Computed properties of AuSn8Sb (C222)

The starting structure is that of AuSn4 (Ccce), with half of the Au replaced by Sb in one ordered arrangement.

The geometry is from PBEsol (GPAW, 550 eV cutoff) under symmetry constraints. Values from the machine-learned potential SevenNet-l3i5 and BLYP (VASP) follow a separate relaxation.

Computing times, on virtual CPUs of a shared server
Method | k-points | One run
PBEsol (GPAW) | 5×5×4 | 1.8 min on 6 CPUs
BLYP (VASP) | 5×5×4 | not given
SevenNet-l3i5 | n/a | under 1 s on 1 CPU
One run is the wall time to compute the 10-atom cell from scratch, at fixed geometry with those k-points, plus any analysis of its bands, orbitals and charges, which differs between methods.

A machine-learned potential finds that this structure, once disturbed, distorts and gains at least 19 meV per atom. The density of states is a broadened average over interpolated bands, and can be 20% or more from the value at the Fermi level itself. The k-mesh alone can make changes of about 3% in the density of states, so its trend here is hardly resolved.

Method | Formation energy (eV/atom) | Volume per atom (Å³) | Density of states at E_F (states/eV per atom)
PBEsol | −0.021 | 26.54 | 0.47
SevenNet-l3i5 | 0.003 | 28.18 | n/a
BLYP | 0.140 | 31.20 | 0.58

It has no band gap in PBEsol.

At 0 K, SevenNet-l3i5 finds a vibration that is very soft or unstable.

data_AuSn8Sb
_symmetry_space_group_name_H-M 'C222'
_symmetry_Int_Tables_number 21
_cell_length_a 6.419
_cell_length_b 12.002
_cell_length_c 6.889
_cell_angle_alpha 90
_cell_angle_beta 90
_cell_angle_gamma 90
loop_
_atom_site_label
_atom_site_fract_x
_atom_site_fract_y
_atom_site_fract_z
Sn1 0.3353 0.1342 0.1496
Sn2 0.1322 0.1408 0.6837
Sb1 0 0.5 0.5
Au1 0 0 0